Computed properties of BiRuV2O6 (R3)

BiRuV2O6 was derived from BiRuFe2O6 (R3; itself made from BiFeO3 by substitution) by replacing Fe by V.

We optimised the atoms and lattice with plane-wave PBEsol in VASP, keeping the symmetry. We then ran revTPSS (VASP) on the result. For comparison we relaxed it with the machine-learned potential PET-OMat-S.

Computing times, on virtual CPUs of a shared server
Method | k-points | One run
PBEsol (VASP) | 7×7×7 | 3.2 min on 4 CPUs
revTPSS (VASP) | 7×7×7 | 2.7 min on 16 CPUs
PET-OMat-S | n/a | under 1 s on 1 CPU
One run is the wall time to compute the 10-atom cell from scratch, at fixed geometry with those k-points, plus any analysis of its bands, orbitals and charges, which differs between methods.

PBEsol often misses the gap of magnetic compounds like this one. Bulk BiRuV2O6 was computed with one antiparallel order, which can lower its symmetry. At its relaxed geometry under PBEsol, the parallel order ends about 110 meV per magnetic atom lower, so the moment, gap and stability given are not the ground state's.

The crystal is trigonal (R3). Its primitive cell in POSCAR format:
BiRuV2O6
1.0
0 3.0981 -4.3787
2.683 -1.5491 -4.3787
-2.683 -1.5491 -4.3787
O V Ru Bi
6 2 1 1
Direct
0.0348 0.872 0.4473
0.872 0.4473 0.0348
0.4473 0.0348 0.872
0.5834 0.9678 0.3267
0.9678 0.3267 0.5834
0.3267 0.5834 0.9678
0.2166 0.2166 0.2166
0.7036 0.7036 0.7036
0.022 0.022 0.022
0.4797 0.4797 0.4797

Property | Method and value
Formation energy (eV/atom) | PBEsol gives −1.610
Spin moment per atom (μB) | PBEsol gives 0.01, revTPSS gives 0.03
Volume per atom (Å³) | PBEsol gives 10.92, PET-OMat-S gives 11.95
Bulk modulus (GPa) | PET-OMat-S gives 156

It has no band gap in PBEsol, and the states at the Fermi level are mainly V d. Local-orbital PBE in the program CP2K has no result, as it didn't converge within the allowed steps.

At 0 K, PET-OMat-S finds no imaginary vibration in a supercell of 80 atoms.